Relaxed structures: Au3Ag4Cu2Sn3

In Au3Ag4Cu2Sn3, every Sn atom was replaced by In, Sb or Bi. Each began in the structure of Au3Ag4Cu2Sn3, and the atoms and the lattice relaxed within its symmetry.

Au3Ag4Cu2Sn3 (P3m1), unstable to distortion according to a learned potential, relaxed in PBEsol:
{"group": "P3m1", "cell": {"a": 3.061, "c": 26.576}, "sites": [["Ag", "1a", 0, 0, 0.091], ["Ag", "1a", 0, 0, 0.2582], ["Ag", "1a", 0, 0, 0.7419], ["Ag", "1b", "1/3", "2/3", 0.1744], ["Au", "1a", 0, 0, 0.9096], ["Au", "1b", "1/3", "2/3", 0.5003], ["Au", "1b", "1/3", "2/3", 0.8253], ["Cu", "1a", 0, 0, 0.427], ["Cu", "1a", 0, 0, 0.5735], ["Sn", "1b", "1/3", "2/3", 0.3491], ["Sn", "1b", "1/3", "2/3", 0.6514], ["Sn", "1b", "1/3", "2/3", 0.9983]]}

Au3Ag4Cu2Sn3 (P3m1), unstable to distortion according to a learned potential, relaxed in r2SCAN+D3(BJ):
{"group": "P3m1", "cell": {"a": 3.073, "c": 26.638}, "sites": [["Ag", "1a", 0, 0, 0.0913], ["Ag", "1a", 0, 0, 0.2587], ["Ag", "1a", 0, 0, 0.7415], ["Ag", "1b", "1/3", "2/3", 0.1748], ["Au", "1a", 0, 0, 0.9095], ["Au", "1b", "1/3", "2/3", 0.5004], ["Au", "1b", "1/3", "2/3", 0.8248], ["Cu", "1a", 0, 0, 0.4275], ["Cu", "1a", 0, 0, 0.5732], ["Sn", "1b", "1/3", "2/3", 0.3503], ["Sn", "1b", "1/3", "2/3", 0.6504], ["Sn", "1b", "1/3", "2/3", 0.9976]]}

Au3Ag4Cu2Sn3 (P3m1), unstable to distortion according to a learned potential, relaxed in HSE06:
{"group": "P3m1", "cell": {"a": 3.084, "c": 27.461}, "sites": [["Ag", "1a", 0, 0, 0.0914], ["Ag", "1a", 0, 0, 0.2584], ["Ag", "1a", 0, 0, 0.7422], ["Ag", "1b", "1/3", "2/3", 0.1748], ["Au", "1a", 0, 0, 0.9081], ["Au", "1b", "1/3", "2/3", 0.5008], ["Au", "1b", "1/3", "2/3", 0.8246], ["Cu", "1a", 0, 0, 0.4282], ["Cu", "1a", 0, 0, 0.5734], ["Sn", "1b", "1/3", "2/3", 0.3499], ["Sn", "1b", "1/3", "2/3", 0.6514], ["Sn", "1b", "1/3", "2/3", 0.9967]]}

Au3Ag4Cu2In3 (P3m1), unstable to distortion according to a learned potential, relaxed in PBEsol:
{"group": "P3m1", "cell": {"a": 3.004, "c": 26.625}, "sites": [["Ag", "1a", 0, 0, 0.089], ["Ag", "1a", 0, 0, 0.2585], ["Ag", "1a", 0, 0, 0.741], ["Ag", "1b", "1/3", "2/3", 0.1737], ["Au", "1a", 0, 0, 0.9117], ["Au", "1b", "1/3", "2/3", 0.5002], ["Au", "1b", "1/3", "2/3", 0.8255], ["Cu", "1a", 0, 0, 0.4257], ["Cu", "1a", 0, 0, 0.5749], ["In", "1b", "1/3", "2/3", 0.3473], ["In", "1b", "1/3", "2/3", 0.653], ["In", "1b", "1/3", "2/3", 0.9996]]}

Au3Ag4Cu2In3 (P3m1), unstable to distortion according to a learned potential, relaxed in HSE06:
{"group": "P3m1", "cell": {"a": 3.034, "c": 27.346}, "sites": [["Ag", "1a", 0, 0, 0.0874], ["Ag", "1a", 0, 0, 0.2581], ["Ag", "1a", 0, 0, 0.742], ["Ag", "1b", "1/3", "2/3", 0.1727], ["Au", "1a", 0, 0, 0.9118], ["Au", "1b", "1/3", "2/3", 0.5008], ["Au", "1b", "1/3", "2/3", 0.8264], ["Cu", "1a", 0, 0, 0.4259], ["Cu", "1a", 0, 0, 0.5756], ["In", "1b", "1/3", "2/3", 0.3473], ["In", "1b", "1/3", "2/3", 0.654], ["In", "1b", "1/3", "2/3", 0.9979]]}

Au3Ag4Cu2Sb3 (P3m1), unstable to distortion according to a learned potential, relaxed in PBEsol:
{"group": "P3m1", "cell": {"a": 3.111, "c": 26.407}, "sites": [["Ag", "1a", 0, 0, 0.0925], ["Ag", "1a", 0, 0, 0.2576], ["Ag", "1a", 0, 0, 0.7426], ["Ag", "1b", "1/3", "2/3", 0.175], ["Au", "1a", 0, 0, 0.9077], ["Au", "1b", "1/3", "2/3", 0.5004], ["Au", "1b", "1/3", "2/3", 0.8246], ["Cu", "1a", 0, 0, 0.4285], ["Cu", "1a", 0, 0, 0.5723], ["Sb", "1b", "1/3", "2/3", 0.3517], ["Sb", "1b", "1/3", "2/3", 0.649], ["Sb", "1b", "1/3", "2/3", 0.9981]]}

Au3Ag4Cu2Sb3 (P3m1), unstable to distortion according to a learned potential, relaxed in HSE06:
{"group": "P3m1", "cell": {"a": 3.151, "c": 26.94}, "sites": [["Ag", "1a", 0, 0, 0.0911], ["Ag", "1a", 0, 0, 0.2576], ["Ag", "1a", 0, 0, 0.7436], ["Ag", "1b", "1/3", "2/3", 0.1741], ["Au", "1a", 0, 0, 0.9074], ["Au", "1b", "1/3", "2/3", 0.501], ["Au", "1b", "1/3", "2/3", 0.8256], ["Cu", "1a", 0, 0, 0.429], ["Cu", "1a", 0, 0, 0.5729], ["Sb", "1b", "1/3", "2/3", 0.3521], ["Sb", "1b", "1/3", "2/3", 0.6498], ["Sb", "1b", "1/3", "2/3", 0.9957]]}

Au3Ag4Cu2Bi3 (P3m1), unstable to distortion according to a learned potential, relaxed in PBEsol:
{"group": "P3m1", "cell": {"a": 3.237, "c": 26.031}, "sites": [["Ag", "1a", 0, 0, 0.0942], ["Ag", "1a", 0, 0, 0.254], ["Ag", "1a", 0, 0, 0.7466], ["Ag", "1b", "1/3", "2/3", 0.1741], ["Au", "1a", 0, 0, 0.9052], ["Au", "1b", "1/3", "2/3", 0.5006], ["Au", "1b", "1/3", "2/3", 0.8257], ["Bi", "1b", "1/3", "2/3", 0.351], ["Bi", "1b", "1/3", "2/3", 0.6504], ["Bi", "1b", "1/3", "2/3", 0.9969], ["Cu", "1a", 0, 0, 0.432], ["Cu", "1a", 0, 0, 0.5693]]}

Au3Ag4Cu2Bi3 (P3m1), unstable to distortion according to a learned potential, relaxed in r2SCAN+D3(BJ):
{"group": "P3m1", "cell": {"a": 3.295, "c": 25.636}, "sites": [["Ag", "1a", 0, 0, 0.0946], ["Ag", "1a", 0, 0, 0.2545], ["Ag", "1a", 0, 0, 0.7461], ["Ag", "1b", "1/3", "2/3", 0.1746], ["Au", "1a", 0, 0, 0.9047], ["Au", "1b", "1/3", "2/3", 0.5008], ["Au", "1b", "1/3", "2/3", 0.8252], ["Bi", "1b", "1/3", "2/3", 0.3531], ["Bi", "1b", "1/3", "2/3", 0.6486], ["Bi", "1b", "1/3", "2/3", 0.9963], ["Cu", "1a", 0, 0, 0.433], ["Cu", "1a", 0, 0, 0.5686]]}

Au3Ag4Cu2Bi3 (P3m1), unstable to distortion according to a learned potential, relaxed in HSE06:
{"group": "P3m1", "cell": {"a": 3.339, "c": 25.869}, "sites": [["Ag", "1a", 0, 0, 0.0926], ["Ag", "1a", 0, 0, 0.2551], ["Ag", "1a", 0, 0, 0.7464], ["Ag", "1b", "1/3", "2/3", 0.1738], ["Au", "1a", 0, 0, 0.9052], ["Au", "1b", "1/3", "2/3", 0.5011], ["Au", "1b", "1/3", "2/3", 0.8263], ["Bi", "1b", "1/3", "2/3", 0.3523], ["Bi", "1b", "1/3", "2/3", 0.6498], ["Bi", "1b", "1/3", "2/3", 0.995], ["Cu", "1a", 0, 0, 0.4328], ["Cu", "1a", 0, 0, 0.5694]]}

Au3Ag4Cu2Bi3 (P3m1), held on the lattice of Au3Ag4Cu2Sn3, relaxed in r2SCAN:
{"group": "P3m1", "cell": {"a": 3.101, "c": 26.783}, "sites": [["Ag", "1a", 0, 0, 0.095], ["Ag", "1a", 0, 0, 0.2544], ["Ag", "1a", 0, 0, 0.7449], ["Ag", "1b", "1/3", "2/3", 0.1748], ["Au", "1a", 0, 0, 0.9058], ["Au", "1b", "1/3", "2/3", 0.5003], ["Au", "1b", "1/3", "2/3", 0.8245], ["Bi", "1b", "1/3", "2/3", 0.3511], ["Bi", "1b", "1/3", "2/3", 0.6495], ["Bi", "1b", "1/3", "2/3", 0.9993], ["Cu", "1a", 0, 0, 0.431], ["Cu", "1a", 0, 0, 0.5695]]}

Au3Ag4Cu2Bi3 (P3m1), held on the lattice of Au3Ag4Cu2Sn3, relaxed in PBEsol:
{"group": "P3m1", "cell": {"a": 3.062, "c": 26.575}, "sites": [["Ag", "1a", 0, 0, 0.0944], ["Ag", "1a", 0, 0, 0.2542], ["Ag", "1a", 0, 0, 0.745], ["Ag", "1b", "1/3", "2/3", 0.1744], ["Au", "1a", 0, 0, 0.9067], ["Au", "1b", "1/3", "2/3", 0.5001], ["Au", "1b", "1/3", "2/3", 0.825], ["Bi", "1b", "1/3", "2/3", 0.3491], ["Bi", "1b", "1/3", "2/3", 0.651], ["Bi", "1b", "1/3", "2/3", 0.9999], ["Cu", "1a", 0, 0, 0.4299], ["Cu", "1a", 0, 0, 0.5702]]}

Au3Ag4Cu2Bi3 (P3m1), held on the lattice of Au3Ag4Cu2Sn3, relaxed in HSE06:
{"group": "P3m1", "cell": {"a": 3.082, "c": 27.484}, "sites": [["Ag", "1a", 0, 0, 0.0935], ["Ag", "1a", 0, 0, 0.2544], ["Ag", "1a", 0, 0, 0.7458], ["Ag", "1b", "1/3", "2/3", 0.1738], ["Au", "1a", 0, 0, 0.9061], ["Au", "1b", "1/3", "2/3", 0.5004], ["Au", "1b", "1/3", "2/3", 0.8257], ["Bi", "1b", "1/3", "2/3", 0.3488], ["Bi", "1b", "1/3", "2/3", 0.6518], ["Bi", "1b", "1/3", "2/3", 0.9989], ["Cu", "1a", 0, 0, 0.4302], ["Cu", "1a", 0, 0, 0.5706]]}
